Relaxed structures: HfZrCSb

In HfZrCSb, every Zr atom was replaced by Ti or Ta. Each began in the structure of HfZrCSb, and the atoms and the lattice relaxed within its symmetry.

HfZrCSb (P-6m2), relaxed in PBEsol (our DFT code):
{"group": "P-6m2", "cell": {"a": 3.392, "c": 13.819}, "sites": [["C", "2i", "2/3", "1/3", 0.2546], ["Hf", "2g", 0, 0, 0.3388], ["Sb", "1a", 0, 0, 0], ["Sb", "1d", "1/3", "2/3", 0.5], ["Zr", "2h", "1/3", "2/3", 0.1641]]}

HfZrCSb (P-6m2), relaxed in optB86b-vdW (VASP):
{"group": "P-6m2", "cell": {"a": 3.42, "c": 13.857}, "sites": [["C", "2i", "2/3", "1/3", 0.2549], ["Hf", "2g", 0, 0, 0.3386], ["Sb", "1a", 0, 0, 0], ["Sb", "1d", "1/3", "2/3", 0.5], ["Zr", "2h", "1/3", "2/3", 0.1643]]}

HfZrCSb (P-6m2), relaxed in r2SCAN-L (VASP):
{"group": "P-6m2", "cell": {"a": 3.446, "c": 13.787}, "sites": [["C", "2i", "2/3", "1/3", 0.2558], ["Hf", "2g", 0, 0, 0.3391], ["Sb", "1a", 0, 0, 0], ["Sb", "1d", "1/3", "2/3", 0.5], ["Zr", "2h", "1/3", "2/3", 0.1643]]}

HfZrCSb (P-6m2), relaxed in r2SCAN+D3(BJ)-ATM+SOC (our DFT code):
{"group": "P-6m2", "cell": {"a": 3.429, "c": 13.76}, "sites": [["C", "2i", "2/3", "1/3", 0.2555], ["Hf", "2g", 0, 0, 0.3394], ["Sb", "1a", 0, 0, 0], ["Sb", "1d", "1/3", "2/3", 0.5], ["Zr", "2h", "1/3", "2/3", 0.1642]]}

HfZrCSb (P-6m2), relaxed in HSE06 (our DFT code):
{"group": "P-6m2", "cell": {"a": 3.426, "c": 13.788}, "sites": [["C", "2i", "2/3", "1/3", 0.2541], ["Hf", "2g", 0, 0, 0.3386], ["Sb", "1a", 0, 0, 0], ["Sb", "1d", "1/3", "2/3", 0.5], ["Zr", "2h", "1/3", "2/3", 0.1636]]}

HfZrCSb (P-6m2), relaxed in HSE03+SOC (our DFT code):
{"group": "P-6m2", "cell": {"a": 3.426, "c": 13.795}, "sites": [["C", "2i", "2/3", "1/3", 0.2543], ["Hf", "2g", 0, 0, 0.3387], ["Sb", "1a", 0, 0, 0], ["Sb", "1d", "1/3", "2/3", 0.5], ["Zr", "2h", "1/3", "2/3", 0.1638]]}

HfTiCSb (P-6m2), relaxed in PBEsol (our DFT code):
{"group": "P-6m2", "cell": {"a": 3.297, "c": 13.375}, "sites": [["C", "2i", "2/3", "1/3", 0.2386], ["Hf", "2g", 0, 0, 0.3291], ["Sb", "1a", 0, 0, 0], ["Sb", "1d", "1/3", "2/3", 0.5], ["Ti", "2h", "1/3", "2/3", 0.1591]]}

HfTiCSb (P-6m2), relaxed in r2SCAN-L (VASP):
{"group": "P-6m2", "cell": {"a": 3.346, "c": 13.356}, "sites": [["C", "2i", "2/3", "1/3", 0.2394], ["Hf", "2g", 0, 0, 0.3292], ["Sb", "1a", 0, 0, 0], ["Sb", "1d", "1/3", "2/3", 0.5], ["Ti", "2h", "1/3", "2/3", 0.1589]]}

HfTiCSb (P-6m2), relaxed in r2SCAN+D3(BJ)-ATM+SOC (our DFT code):
{"group": "P-6m2", "cell": {"a": 3.326, "c": 13.329}, "sites": [["C", "2i", "2/3", "1/3", 0.2392], ["Hf", "2g", 0, 0, 0.3295], ["Sb", "1a", 0, 0, 0], ["Sb", "1d", "1/3", "2/3", 0.5], ["Ti", "2h", "1/3", "2/3", 0.1588]]}

HfTiCSb (P-6m2), relaxed in HSE06 (our DFT code):
{"group": "P-6m2", "cell": {"a": 3.323, "c": 13.344}, "sites": [["C", "2i", "2/3", "1/3", 0.2374], ["Hf", "2g", 0, 0, 0.3288], ["Sb", "1a", 0, 0, 0], ["Sb", "1d", "1/3", "2/3", 0.5], ["Ti", "2h", "1/3", "2/3", 0.1579]]}

HfTiCSb (P-6m2), relaxed in HSE03+SOC (our DFT code):
{"group": "P-6m2", "cell": {"a": 3.322, "c": 13.368}, "sites": [["C", "2i", "2/3", "1/3", 0.2378], ["Hf", "2g", 0, 0, 0.329], ["Sb", "1a", 0, 0, 0], ["Sb", "1d", "1/3", "2/3", 0.5], ["Ti", "2h", "1/3", "2/3", 0.1586]]}

HfTaCSb (P-6m2), relaxed in PBEsol (our DFT code):
{"group": "P-6m2", "cell": {"a": 3.367, "c": 13.153}, "sites": [["C", "2i", "2/3", "1/3", 0.241], ["Hf", "2g", 0, 0, 0.3305], ["Sb", "1a", 0, 0, 0], ["Sb", "1d", "1/3", "2/3", 0.5], ["Ta", "2h", "1/3", "2/3", 0.1592]]}

HfTaCSb (P-6m2), relaxed in optB86b-vdW (VASP):
{"group": "P-6m2", "cell": {"a": 3.398, "c": 13.181}, "sites": [["C", "2i", "2/3", "1/3", 0.2414], ["Hf", "2g", 0, 0, 0.3304], ["Sb", "1a", 0, 0, 0], ["Sb", "1d", "1/3", "2/3", 0.5], ["Ta", "2h", "1/3", "2/3", 0.1598]]}

HfTaCSb (P-6m2), relaxed in r2SCAN-L (VASP):
{"group": "P-6m2", "cell": {"a": 3.421, "c": 13.103}, "sites": [["C", "2i", "2/3", "1/3", 0.2419], ["Hf", "2g", 0, 0, 0.3309], ["Sb", "1a", 0, 0, 0], ["Sb", "1d", "1/3", "2/3", 0.5], ["Ta", "2h", "1/3", "2/3", 0.16]]}

HfTaCSb (P-6m2), relaxed in r2SCAN+D3(BJ)-ATM+SOC (our DFT code):
{"group": "P-6m2", "cell": {"a": 3.396, "c": 13.086}, "sites": [["C", "2i", "2/3", "1/3", 0.2414], ["Hf", "2g", 0, 0, 0.3309], ["Sb", "1a", 0, 0, 0], ["Sb", "1d", "1/3", "2/3", 0.5], ["Ta", "2h", "1/3", "2/3", 0.1595]]}

HfTaCSb (P-6m2), relaxed in HSE06 (our DFT code):
{"group": "P-6m2", "cell": {"a": 3.392, "c": 13.152}, "sites": [["C", "2i", "2/3", "1/3", 0.2403], ["Hf", "2g", 0, 0, 0.3294], ["Sb", "1a", 0, 0, 0], ["Sb", "1d", "1/3", "2/3", 0.5], ["Ta", "2h", "1/3", "2/3", 0.1585]]}

HfTaCSb (P-6m2), relaxed in HSE03+SOC (our DFT code):
{"group": "P-6m2", "cell": {"a": 3.39, "c": 13.172}, "sites": [["C", "2i", "2/3", "1/3", 0.2406], ["Hf", "2g", 0, 0, 0.3298], ["Sb", "1a", 0, 0, 0], ["Sb", "1d", "1/3", "2/3", 0.5], ["Ta", "2h", "1/3", "2/3", 0.1588]]}

HfTiCSb (P-6m2), held on the lattice of HfZrCSb, relaxed in r2SCAN (our DFT code):
{"group": "P-6m2", "cell": {"a": 3.441, "c": 13.805}, "sites": [["C", "2i", "2/3", "1/3", 0.2417], ["Hf", "2g", 0, 0, 0.3274], ["Sb", "1a", 0, 0, 0], ["Sb", "1d", "1/3", "2/3", 0.5], ["Ti", "2h", "1/3", "2/3", 0.1628]]}

HfTiCSb (P-6m2), held on the lattice of HfZrCSb, relaxed in PBEsol (our DFT code):
{"group": "P-6m2", "cell": {"a": 3.392, "c": 13.819}, "sites": [["C", "2i", "2/3", "1/3", 0.2408], ["Hf", "2g", 0, 0, 0.3271], ["Sb", "1a", 0, 0, 0], ["Sb", "1d", "1/3", "2/3", 0.5], ["Ti", "2h", "1/3", "2/3", 0.1633]]}

HfTiCSb (P-6m2), held on the lattice of HfZrCSb, relaxed in r2SCAN-L (VASP):
{"group": "P-6m2", "cell": {"a": 3.446, "c": 13.788}, "sites": [["C", "2i", "2/3", "1/3", 0.2419], ["Hf", "2g", 0, 0, 0.3274], ["Sb", "1a", 0, 0, 0], ["Sb", "1d", "1/3", "2/3", 0.5], ["Ti", "2h", "1/3", "2/3", 0.1627]]}

HfTiCSb (P-6m2), held on the lattice of HfZrCSb, relaxed in r2SCAN+D3(BJ)-ATM+SOC (our DFT code):
{"group": "P-6m2", "cell": {"a": 3.428, "c": 13.76}, "sites": [["C", "2i", "2/3", "1/3", 0.2416], ["Hf", "2g", 0, 0, 0.3276], ["Sb", "1a", 0, 0, 0], ["Sb", "1d", "1/3", "2/3", 0.5], ["Ti", "2h", "1/3", "2/3", 0.1625]]}

HfTiCSb (P-6m2), held on the lattice of HfZrCSb, relaxed in HSE06 (our DFT code):
{"group": "P-6m2", "cell": {"a": 3.426, "c": 13.786}, "sites": [["C", "2i", "2/3", "1/3", 0.2398], ["Hf", "2g", 0, 0, 0.3269], ["Sb", "1a", 0, 0, 0], ["Sb", "1d", "1/3", "2/3", 0.5], ["Ti", "2h", "1/3", "2/3", 0.1622]]}

HfTiCSb (P-6m2), held on the lattice of HfZrCSb, relaxed in HSE03+SOC (our DFT code):
{"group": "P-6m2", "cell": {"a": 3.426, "c": 13.794}, "sites": [["C", "2i", "2/3", "1/3", 0.2401], ["Hf", "2g", 0, 0, 0.327], ["Sb", "1a", 0, 0, 0], ["Sb", "1d", "1/3", "2/3", 0.5], ["Ti", "2h", "1/3", "2/3", 0.1626]]}
